Relaxed structures: Pt2SSe3

In Pt2SSe3, one Pt atom in 8 (next to 2 S and 4 Se) was replaced by Cr, Rh or Sb. All runs used one cell of 24 atoms, in which the atoms and the lattice relaxed.

Rh substituting for Pt (next to 2 S and 4 Se) in Pt2SSe3 (Pm), 1 in 8, relaxed in rev-vdW-DF2 (VASP):
24
Lattice="-4.9084 0 -6.4373 4.9497 0 -6.4721 -4.929 -7.4543 0.0174" pbc="T T T"
Pt 0.028 0 -12.875
Se -3.58 -5.591 -11.78
S -1.164 -3.731 -10.772
S -6.072 -7.434 -10.744
Rh -4.931 -5.591 -9.697
Pt -0.003 -1.858 -9.71
Se -3.672 -7.428 -8.6
Se -3.672 -3.754 -8.6
Se -6.22 -5.591 -7.543
Se -1.308 -5.591 -7.518
Se -1.307 -1.854 -7.527
Pt -4.921 -7.452 -6.414
Pt -4.921 -3.73 -6.414
Pt 0.007 -3.727 -6.42
Se -3.585 -5.591 -5.36
Se -3.586 -1.86 -5.354
Se 1.343 -1.867 -5.371
S -6.114 -7.45 -4.3
S -1.164 -3.748 -4.307
Pt -0.023 -1.869 -3.255
Pt -4.952 -5.591 -3.236
Se -3.674 -7.452 -2.128
Se -3.674 -3.729 -2.128
Se -1.327 -1.873 -1.073

Sb substituting for Pt (next to 2 S and 4 Se) in Pt2SSe3 (Pm), 1 in 8, relaxed in rev-vdW-DF2 (VASP):
24
Lattice="-5.0784 0 -6.4824 5.1097 0 -6.4953 -5.0941 -7.4979 0.0064" pbc="T T T"
Se -3.668 -5.623 -11.982
S -1.286 -0.182 -10.924
S -1.157 -3.759 -10.831
Sb -5.183 -5.623 -9.755
Pt -0.003 -1.899 -9.766
Se -3.72 -3.632 -8.58
Se 1.374 -0.116 -8.586
Se -1.346 -5.623 -7.574
Se -1.312 -1.863 -7.552
Se -6.528 -5.623 -7.38
Pt -0.006 -3.741 -6.477
Pt 5.088 -0.008 -6.483
Pt -5.071 -7.496 -6.438
Pt -5.071 -3.751 -6.438
Se -3.709 -5.623 -5.385
Se -3.737 -1.872 -5.416
Se 1.357 -1.877 -5.423
S -1.302 -3.567 -4.435
S -6.266 -7.488 -4.336
Pt -5.107 -5.623 -3.263
Pt -0.019 -1.85 -3.277
Se -3.83 -7.491 -2.148
Se -3.83 -3.756 -2.148
Se -1.328 -1.886 -1.064
